Relaxed structures: Ti6RuAlC4

In Ti6RuAlC4, one Al atom in 4 was replaced by Si or Sn. All runs used one cell of 48 atoms, in which the atoms and the lattice relaxed.

Ti6RuAlC4 (P-6m2), relaxed in r2SCAN+D3(BJ)-ATM:
{"group": "P-6m2", "cell": {"a": 3.039, "c": 18.171}, "sites": [["Al", "1a", 0, 0, 0], ["C", "2h", "1/3", "2/3", 0.1851], ["C", "2i", "2/3", "1/3", 0.3269], ["Ru", "1b", 0, 0, 0.5], ["Ti", "2g", 0, 0, 0.2564], ["Ti", "2h", "1/3", "2/3", 0.3894], ["Ti", "2i", "2/3", "1/3", 0.1253]]}

Ti6RuAlC4 (P-6m2), relaxed in HSE06:
{"group": "P-6m2", "cell": {"a": 3.033, "c": 18.139}, "sites": [["Al", "1a", 0, 0, 0], ["C", "2h", "1/3", "2/3", 0.327], ["C", "2i", "2/3", "1/3", 0.1853], ["Ru", "1b", 0, 0, 0.5], ["Ti", "2g", 0, 0, 0.2567], ["Ti", "2h", "1/3", "2/3", 0.1259], ["Ti", "2i", "2/3", "1/3", 0.3894]]}

Si substituting for Al in Ti6RuAlC4 (P-6m2), 1 in 4, relaxed in r2SCAN:
{"group": "P-6m2", "cell": {"a": 6.095, "c": 18.103}, "sites": [["Al", "3j", 0.0056, 0.5028, 0], ["C", "2h", "1/3", "2/3", 0.3259], ["C", "2i", "2/3", "1/3", 0.1828], ["C", "6n", 0.1662, 0.3325, 0.1834], ["C", "6n", 0.3334, 0.1667, 0.3259], ["Ru", "1b", 0, 0, 0.5], ["Ru", "3k", 0.5004, 0.0009, 0.5], ["Si", "1a", 0, 0, 0], ["Ti", "2g", 0, 0, 0.2549], ["Ti", "2h", "1/3", "2/3", 0.1245], ["Ti", "2i", "2/3", "1/3", 0.3886], ["Ti", "6n", 0.1667, 0.3334, 0.3885], ["Ti", "6n", 0.3319, 0.1659, 0.1225], ["Ti", "6n", 0.5004, 0.0009, 0.2548]]}

Si substituting for Al in Ti6RuAlC4 (P-6m2), 1 in 4, relaxed in PBEsol:
{"group": "P-6m2", "cell": {"a": 6.048, "c": 18.005}, "sites": [["Al", "3j", 0.0052, 0.5026, 0], ["C", "2h", "1/3", "2/3", 0.3254], ["C", "2i", "2/3", "1/3", 0.1829], ["C", "6n", 0.1663, 0.3325, 0.1836], ["C", "6n", 0.3334, 0.1667, 0.3255], ["Ru", "1b", 0, 0, 0.5], ["Ru", "3k", 0.5003, 0.0007, 0.5], ["Si", "1a", 0, 0, 0], ["Ti", "2g", 0, 0, 0.2547], ["Ti", "2h", "1/3", "2/3", 0.1245], ["Ti", "2i", "2/3", "1/3", 0.3882], ["Ti", "6n", 0.1667, 0.3334, 0.3881], ["Ti", "6n", 0.3316, 0.1658, 0.1225], ["Ti", "6n", 0.5004, 0.0009, 0.2546]]}

Si substituting for Al in Ti6RuAlC4 (P-6m2), 1 in 4, relaxed in r2SCAN+D3(BJ)-ATM:
{"group": "P-6m2", "cell": {"a": 6.077, "c": 18.051}, "sites": [["Al", "3j", 0.0056, 0.5028, 0], ["C", "2h", "1/3", "2/3", 0.3258], ["C", "2i", "2/3", "1/3", 0.1826], ["C", "6n", 0.1662, 0.3325, 0.1833], ["C", "6n", 0.3334, 0.1667, 0.3258], ["Ru", "1b", 0, 0, 0.5], ["Ru", "3k", 0.5003, 0.0005, 0.5], ["Si", "1a", 0, 0, 0], ["Ti", "2g", 0, 0, 0.2547], ["Ti", "2h", "1/3", "2/3", 0.1241], ["Ti", "2i", "2/3", "1/3", 0.3886], ["Ti", "6n", 0.1667, 0.3335, 0.3886], ["Ti", "6n", 0.3318, 0.1659, 0.1221], ["Ti", "6n", 0.5004, 0.0009, 0.2547]]}

Si substituting for Al in Ti6RuAlC4 (P-6m2), 1 in 4, relaxed in HSE06:
{"group": "P-6m2", "cell": {"a": 6.063, "c": 18.021}, "sites": [["Al", "3j", 0.0058, 0.5029, 0], ["C", "2h", "1/3", "2/3", 0.3259], ["C", "2i", "2/3", "1/3", 0.1829], ["C", "6n", 0.1663, 0.3325, 0.1835], ["C", "6n", 0.3333, 0.1666, 0.3259], ["Ru", "1b", 0, 0, 0.5], ["Ru", "3k", 0.5016, 0.0031, 0.5], ["Si", "1a", 0, 0, 0], ["Ti", "2g", 0, 0, 0.2549], ["Ti", "2h", "1/3", "2/3", 0.1246], ["Ti", "2i", "2/3", "1/3", 0.3884], ["Ti", "6n", 0.1667, 0.3334, 0.3885], ["Ti", "6n", 0.3319, 0.166, 0.1227], ["Ti", "6n", 0.5004, 0.0009, 0.2549]]}

Sn substituting for Al in Ti6RuAlC4 (P-6m2), 1 in 4, relaxed in r2SCAN:
{"group": "P-6m2", "cell": {"a": 6.11, "c": 18.236}, "sites": [["Al", "3j", 0.5002, 0.0004, 0], ["C", "2h", "1/3", "2/3", 0.3275], ["C", "2i", "2/3", "1/3", 0.1865], ["C", "6n", 0.1667, 0.3333, 0.1857], ["C", "6n", 0.3332, 0.1666, 0.3275], ["Ru", "1b", 0, 0, 0.5], ["Ru", "3k", 0.5005, 0.0011, 0.5], ["Sn", "1a", 0, 0, 0], ["Ti", "2g", 0, 0, 0.257], ["Ti", "2h", "1/3", "2/3", 0.1263], ["Ti", "2i", "2/3", "1/3", 0.3896], ["Ti", "6n", 0.0002, 0.5001, 0.2572], ["Ti", "6n", 0.1666, 0.3332, 0.3896], ["Ti", "6n", 0.3358, 0.1679, 0.1268]]}

Sn substituting for Al in Ti6RuAlC4 (P-6m2), 1 in 4, relaxed in PBEsol:
{"group": "P-6m2", "cell": {"a": 6.064, "c": 18.133}, "sites": [["Al", "3j", 0.0003, 0.5002, 0], ["C", "2h", "1/3", "2/3", 0.3271], ["C", "2i", "2/3", "1/3", 0.1866], ["C", "6n", 0.1667, 0.3333, 0.1859], ["C", "6n", 0.3333, 0.1667, 0.3271], ["Ru", "1b", 0, 0, 0.5], ["Ru", "3k", 0.5001, 0.0002, 0.5], ["Sn", "1a", 0, 0, 0], ["Ti", "2g", 0, 0, 0.2567], ["Ti", "2h", "1/3", "2/3", 0.1263], ["Ti", "2i", "2/3", "1/3", 0.3892], ["Ti", "6n", 0.0001, 0.5001, 0.2569], ["Ti", "6n", 0.1666, 0.3332, 0.3891], ["Ti", "6n", 0.3355, 0.1678, 0.1267]]}

Sn substituting for Al in Ti6RuAlC4 (P-6m2), 1 in 4, relaxed in r2SCAN+D3(BJ)-ATM:
{"group": "P-6m2", "cell": {"a": 6.093, "c": 18.182}, "sites": [["Al", "3j", 0.5002, 0.0005, 0], ["C", "2h", "1/3", "2/3", 0.3274], ["C", "2i", "2/3", "1/3", 0.1864], ["C", "6n", 0.1667, 0.3333, 0.1856], ["C", "6n", 0.3333, 0.1666, 0.3274], ["Ru", "1b", 0, 0, 0.5], ["Ru", "3k", 0.5004, 0.0007, 0.5], ["Sn", "1a", 0, 0, 0], ["Ti", "2g", 0, 0, 0.2568], ["Ti", "2h", "1/3", "2/3", 0.1259], ["Ti", "2i", "2/3", "1/3", 0.3896], ["Ti", "6n", 0.0002, 0.5001, 0.2571], ["Ti", "6n", 0.1666, 0.3332, 0.3896], ["Ti", "6n", 0.3358, 0.1679, 0.1265]]}

Sn substituting for Al in Ti6RuAlC4 (P-6m2), 1 in 4, relaxed in HSE06:
{"group": "P-6m2", "cell": {"a": 6.08, "c": 18.153}, "sites": [["Al", "3j", 0, 0.5, 0], ["C", "2h", "1/3", "2/3", 0.3276], ["C", "2i", "2/3", "1/3", 0.1866], ["C", "6n", 0.1667, 0.3333, 0.1859], ["C", "6n", 0.3331, 0.1666, 0.3275], ["Ru", "1b", 0, 0, 0.5], ["Ru", "3k", 0.5018, 0.0035, 0.5], ["Sn", "1a", 0, 0, 0], ["Ti", "2g", 0, 0, 0.2571], ["Ti", "2h", "1/3", "2/3", 0.1266], ["Ti", "2i", "2/3", "1/3", 0.3894], ["Ti", "6n", 0.0002, 0.5001, 0.2573], ["Ti", "6n", 0.1666, 0.3332, 0.3896], ["Ti", "6n", 0.3357, 0.1678, 0.1271]]}
